NiPt2P2O10 (P21/c)

The starting structure is that of NiTi2P2O10 (P21/c), with Ti replaced by Pt.

VASP relaxed the atoms and the lattice in PBE+U, with PBE PAW potentials (O, P, Ni_pv, Pt), a 520 eV cutoff, Gaussian smearing of 0.05 eV, U = 6.2 eV on Ni d and 4×3×4 k-points along the computed cell's own vectors. r2SCAN was run once at that geometry, with no U, from the same starting spins. The spins are collinear and spin–orbit coupling is left out, so no moment has an orbital part. An atom's moment is the part within a sphere round it, so the atoms' moments needn't add up to the cell's. In a test, such moments on V to Ni lay typically 0.2 to 0.4 μB from measured ordered moments. In a test, a search of spin orders like the one below ended with antiparallel spins for three in four known antiferromagnets, and with parallel ones for seven in eight ferromagnets.

Computing times, on virtual CPUs of a shared Intel Xeon server
Method | k-points | Work | Runs | Total CPU time
PBE+U (VASP) | 4×3×4 | 1 cell of 30 atoms, relaxed | 5 | 6 h
r2SCAN (VASP) | 4×3×4 | 1 cell of 30 atoms, fixed geometry | 1 | 2.2 h
A total includes any relaxation, mostly from another method's geometry, and further runs for band edges, spin states, other properties or references, whose cells and meshes can differ.

The PBE+U formation energy is against the pure elements, each relaxed by the same method but with no U on Ni. It includes the fitted corrections of Wang et al. (2021) that the Materials Project uses: −0.687 eV for each O and −2.541 eV for each Ni. In a test on known compounds, such values lay typically 0.05 eV per atom from measured enthalpies, and over 0.18 in one case of ten. It doesn't show whether the crystal is stable against other compounds.

The crystal is monoclinic (P21/c). Its 30-atom cell in JSON:
{"lattice_angstrom": [[7.1854, 0.0, 0.033], [0.0, 7.7453, 0.0], [-3.5492, 0.0, 6.3691]], "species": ["O", "O", "O", "O", "O", "O", "O", "O", "O", "O", "O", "O", "O", "O", "O", "O", "O", "O", "O", "O", "P", "P", "P", "P", "Ni", "Ni", "Pt", "Pt", "Pt", "Pt"], "fractional": [[0.2518, 0.1315, 0.4791], [0.7482, 0.6315, 0.0209], [0.7482, 0.8685, 0.5209], [0.2518, 0.3685, 0.9791], [0.6768, 0.5207, 0.3154], [0.3232, 0.0207, 0.1846], [0.3232, 0.4793, 0.6846], [0.6768, 0.9793, 0.8154], [0.5617, 0.2711, 0.4446], [0.4383, 0.7711, 0.0554], [0.4383, 0.7289, 0.5554], [0.5617, 0.2289, 0.9446], [0.8229, 0.499, 0.7108], [0.1771, 0.999, 0.7892], [0.1771, 0.501, 0.2892], [0.8229, 0.001, 0.2108], [0.9338, 0.2747, 0.5296], [0.0662, 0.7747, 0.9704], [0.0662, 0.7253, 0.4704], [0.9338, 0.2253, 0.0296], [0.7554, 0.3963, 0.5088], [0.2446, 0.8963, 0.9912], [0.2446, 0.6037, 0.4912], [0.7554, 0.1037, 0.0088], [0.5, 0.5, 0.0], [0.5, 0.0, 0.5], [0.2435, 0.238, 0.7309], [0.7565, 0.738, 0.7691], [0.7565, 0.762, 0.2691], [0.2435, 0.262, 0.2309]]}

Spin moments in μB, in the same order of atoms:
PBE+U: −0.03 0.03 −0.03 0.03 0.02 −0.02 0.02 −0.02 −0.02 0.02 −0.02 0.02 0.00 0.00 0.00 0.00 0.00 0.00 0.00 0.00 0.00 0.00 0.00 0.00 1.78 −1.78 0.00 0.00 0.00 0.00
r2SCAN: −0.06 0.06 −0.06 0.06 0.03 −0.03 0.03 −0.03 −0.03 0.03 −0.03 0.03 0.00 0.00 0.00 0.00 0.00 0.00 0.00 0.00 0.00 0.00 0.00 0.00 1.68 −1.68 −0.01 0.01 −0.01 0.01

Net spin moment of the 30-atom cell: PBE+U gives 0.00 μB, r2SCAN gives 0.00 μB
Formation energy: PBE+U gives −1.730 eV/atom
Volume: PBE+U gives 11.85 Å³ per atom

In PBE+U the state given has antiparallel spins that cancel, and a gap at the computed k-points. Its spins started with sizes of 3 μB on Ni. The crystal was first relaxed from a start with parallel spins, and one other pattern of signs was then tried at that geometry. That lay 2 meV per atom of Ni below the first state, so it was relaxed in its turn and is the one given. The first had parallel spins, with a net moment of 4.00 μB for this cell. So small a difference leaves the true order open. The relaxation kept the symmetry of the atoms and their starting spins. Any distortions of under 0.02 Å were then averaged out.